Trigonal HgZn4Te5 from first principles

This crystal was built from CdZn4Te5 (P3m1) by replacing Cd by Hg.

r2SCAN: meta-GGA DFT (our DFT code), gave the structure
HSE06: hybrid DFT (VASP), at the r2SCAN geometry
PBEsol: plane-wave DFT (our DFT code), relaxed for itself

Computing times, on virtual CPUs of a shared AMD EPYC server
Method | k-points | One run
r2SCAN (our DFT code) | 6×6×1 | 72 s on 2 CPUs
PBEsol (our DFT code) | 6×6×1 | 52 s on 2 CPUs
r2SCAN+rVV10 (our DFT code) | 6×6×1 | 56 s on 2 CPUs
DD-r2SCANH (our DFT code) | 3×3×1 | 99 s on 4 CPUs
HSE06 (VASP) | 4×4×1 | not given
One run is the wall time to compute the 20-atom cell from scratch, at fixed geometry with those k-points, plus any analysis of its bands, orbitals and charges, which differs between methods. One run of DD-r2SCANH (our DFT code) leaves out the run for its permittivity. Semilocal runs correct the energies, forces and stresses of HSE06 (VASP) for a coarse k-mesh, and a single run's time leaves them out.

Spin-orbit coupling is left out of the properties listed below, though the crystal holds Hg and Te. The HSE06 k-mesh is coarse, which can put its gap about 0.1 eV off.

Trigonal, P3m1 (No. 156), with a = 4.371 Å, c = 36.136 Å
Zn 1a (0, 0, 0.4069), 1a (0, 0, 0.6021), 1a (0, 0, 0.7972), 1b (1/3, 2/3, 0.1016), 1b (1/3, 2/3, 0.3092), 1b (1/3, 2/3, 0.5045), 1b (1/3, 2/3, 0.6996), 1b (1/3, 2/3, 0.8945)
Hg 1a (0, 0, 0.0006), 1a (0, 0, 0.2079)
Te 1a (0, 0, 0.0782), 1a (0, 0, 0.2854), 1a (0, 0, 0.4803), 1a (0, 0, 0.6755), 1a (0, 0, 0.8706), 1b (1/3, 2/3, 0.1749), 1b (1/3, 2/3, 0.3827), 1b (1/3, 2/3, 0.5779), 1b (1/3, 2/3, 0.7730), 1b (1/3, 2/3, 0.9676)

At 0 K, r2SCAN finds no imaginary vibration at the zone centre.

Property | r2SCAN | HSE06 | PBEsol
Band gap (eV) | 0.77 | 1.17 | 0.36
Formation energy (eV/atom) | −0.470 | n/a | −0.329
Volume per atom (Å³) | 29.90 | n/a | 29.17
Bulk modulus (GPa) | n/a | n/a | 48
Harmonic-mean electron mass (m_e) | 0.091 | n/a | 0.053

In r2SCAN the gap is direct; the valence edge is mainly Te p; the conduction edge is mainly Zn s and Te s.